Relaxed structures: Mo2S3Se

In Mo2S3Se, one S atom in 18 (site 1 of 3) was replaced by P or Cl. All runs used one cell of 36 atoms, in which the atoms and the lattice relaxed.

P substituting for S (site 1 of 3) in Mo2S3Se (P-3m1), 1 in 18, spin-polarized, relaxed in PBE+D3(BJ) (VASP):
{"group": "P31m", "cell": {"a": 5.514, "c": 24.269}, "sites": [["Mo", "1a", 0, 0, 0.1248], ["Mo", "1a", 0, 0, 0.6318], ["Mo", "2b", "1/3", "2/3", 0.1253], ["Mo", "2b", "1/3", "2/3", 0.6318], ["Mo", "3c", 0, 0.6661, 0.3653], ["Mo", "3c", 0, 0.6667, 0.8776], ["P", "1a", 0, 0, 0.3014], ["S", "1a", 0, 0, 0.8137], ["S", "1a", 0, 0, 0.9416], ["S", "2b", "1/3", "2/3", 0.3025], ["S", "2b", "1/3", "2/3", 0.8137], ["S", "2b", "1/3", "2/3", 0.9416], ["S", "3c", 0, 0.6659, 0.0611], ["S", "3c", 0, 0.6666, 0.6952], ["S", "3c", 0, 0.6688, 0.1891], ["Se", "1a", 0, 0, 0.4359], ["Se", "2b", "1/3", "2/3", 0.4369], ["Se", "3c", 0, 0.6668, 0.5608]]}

Cl substituting for S (site 1 of 3) in Mo2S3Se (P-3m1), 1 in 18, relaxed in PBE+D3(BJ) (VASP):
{"group": "P31m", "cell": {"a": 5.501, "c": 24.529}, "sites": [["Cl", "1a", 0, 0, 0.3032], ["Mo", "1a", 0, 0, 0.1223], ["Mo", "1a", 0, 0, 0.6328], ["Mo", "2b", "1/3", "2/3", 0.1223], ["Mo", "2b", "1/3", "2/3", 0.6326], ["Mo", "3c", 0, 0.6515, 0.3682], ["Mo", "3c", 0, 0.6666, 0.8771], ["S", "1a", 0, 0, 0.8136], ["S", "1a", 0, 0, 0.9405], ["S", "2b", "1/3", "2/3", 0.304], ["S", "2b", "1/3", "2/3", 0.8137], ["S", "2b", "1/3", "2/3", 0.9405], ["S", "3c", 0, 0.6662, 0.6956], ["S", "3c", 0, 0.6664, 0.1857], ["S", "3c", 0, 0.6665, 0.0588], ["Se", "1a", 0, 0, 0.4371], ["Se", "2b", "1/3", "2/3", 0.4406], ["Se", "3c", 0, 0.6672, 0.5622]]}
